Relaxed structures: La4Al2O

Shear strain was applied to La4Al2O between [110] and [001]. The strain is the decrease of the right angle between them, in hundredths of a radian. Indices refer to the conventional cell of the ordered crystal (I4/mmm). Only the atoms relaxed in the strained cells.

La4Al2O (I4/mmm), +1.2% shear strain between [110] and [001], relaxed in r2SCAN:
{"group": "C2/m", "cell": {"a": 6.931, "b": 6.931, "c": 9.063, "beta": 111.79}, "sites": [["Al", "4i", 0.1311, 0.5, 0.2691], ["La", "4e", 0.25, 0.25, 0], ["La", "4i", 0.1733, 0, 0.3516], ["O", "2a", 0, 0, 0]]}

La4Al2O (I4/mmm), +1.2% shear strain between [110] and [001], relaxed in HSE06:
{"group": "C2/m", "cell": {"a": 6.899, "b": 6.899, "c": 9.117, "beta": 111.54}, "sites": [["Al", "4i", 0.131, 0.5, 0.2687], ["La", "4e", 0.25, 0.25, 0], ["La", "4i", 0.1748, 0, 0.3543], ["O", "2a", 0, 0, 0]]}

La4Al2O (I4/mmm), +1.2% shear strain between [110] and [001], relaxed in HISS:
{"group": "C2/m", "cell": {"a": 6.905, "b": 6.905, "c": 9.154, "beta": 111.47}, "sites": [["Al", "4i", 0.1312, 0.5, 0.2689], ["La", "4e", 0.25, 0.25, 0], ["La", "4i", 0.1747, 0, 0.354], ["O", "2a", 0, 0, 0]]}

La4Al2O (I4/mmm), +2.4% shear strain between [110] and [001], relaxed in r2SCAN:
{"group": "C2/m", "cell": {"a": 6.931, "b": 6.931, "c": 9.024, "beta": 111.2}, "sites": [["Al", "4i", 0.1277, 0.5, 0.2692], ["La", "4e", 0.25, 0.25, 0], ["La", "4i", 0.1708, 0, 0.3517], ["O", "2a", 0, 0, 0]]}

La4Al2O (I4/mmm), +2.4% shear strain between [110] and [001], relaxed in PBEsol:
{"group": "C2/m", "cell": {"a": 6.877, "b": 6.876, "c": 8.723, "beta": 111.83}, "sites": [["Al", "4i", 0.1269, 0.5, 0.2688], ["La", "4e", 0.25, 0.25, 0], ["La", "4i", 0.1645, 0, 0.3421], ["O", "2a", 0, 0, 0]]}

La4Al2O (I4/mmm), +2.4% shear strain between [110] and [001], relaxed in HSE06:
{"group": "C2/m", "cell": {"a": 6.899, "b": 6.899, "c": 9.079, "beta": 110.95}, "sites": [["Al", "4i", 0.1276, 0.5, 0.2688], ["La", "4e", 0.25, 0.25, 0], ["La", "4i", 0.1725, 0, 0.3543], ["O", "2a", 0, 0, 0]]}

La4Al2O (I4/mmm), +2.4% shear strain between [110] and [001], relaxed in HISS:
{"group": "C2/m", "cell": {"a": 6.906, "b": 6.905, "c": 9.116, "beta": 110.87}, "sites": [["Al", "4i", 0.1279, 0.5, 0.269], ["La", "4e", 0.25, 0.25, 0], ["La", "4i", 0.1723, 0, 0.354], ["O", "2a", 0, 0, 0]]}

La4Al2O (I4/mmm), +3.6% shear strain between [110] and [001], relaxed in r2SCAN:
{"group": "C2/m", "cell": {"a": 6.932, "b": 6.931, "c": 8.986, "beta": 110.61}, "sites": [["Al", "4i", 0.1244, 0.5, 0.2694], ["La", "4e", 0.25, 0.25, 0], ["La", "4i", 0.1684, 0, 0.3517], ["O", "2a", 0, 0, 0]]}

La4Al2O (I4/mmm), +3.6% shear strain between [110] and [001], relaxed in PBEsol:
{"group": "C2/m", "cell": {"a": 6.878, "b": 6.876, "c": 8.685, "beta": 111.25}, "sites": [["Al", "4i", 0.1233, 0.5, 0.2692], ["La", "4e", 0.25, 0.25, 0], ["La", "4i", 0.1613, 0, 0.3422], ["O", "2a", 0, 0, 0]]}

La4Al2O (I4/mmm), +3.6% shear strain between [110] and [001], relaxed in HSE06:
{"group": "C2/m", "cell": {"a": 6.9, "b": 6.899, "c": 9.041, "beta": 110.35}, "sites": [["Al", "4i", 0.1243, 0.5, 0.269], ["La", "4e", 0.25, 0.25, 0], ["La", "4i", 0.1701, 0, 0.3543], ["O", "2a", 0, 0, 0]]}

La4Al2O (I4/mmm), +3.6% shear strain between [110] and [001], relaxed in HISS:
{"group": "C2/m", "cell": {"a": 6.906, "b": 6.905, "c": 9.078, "beta": 110.28}, "sites": [["Al", "4i", 0.1246, 0.5, 0.2691], ["La", "4e", 0.25, 0.25, 0], ["La", "4i", 0.17, 0, 0.354], ["O", "2a", 0, 0, 0]]}
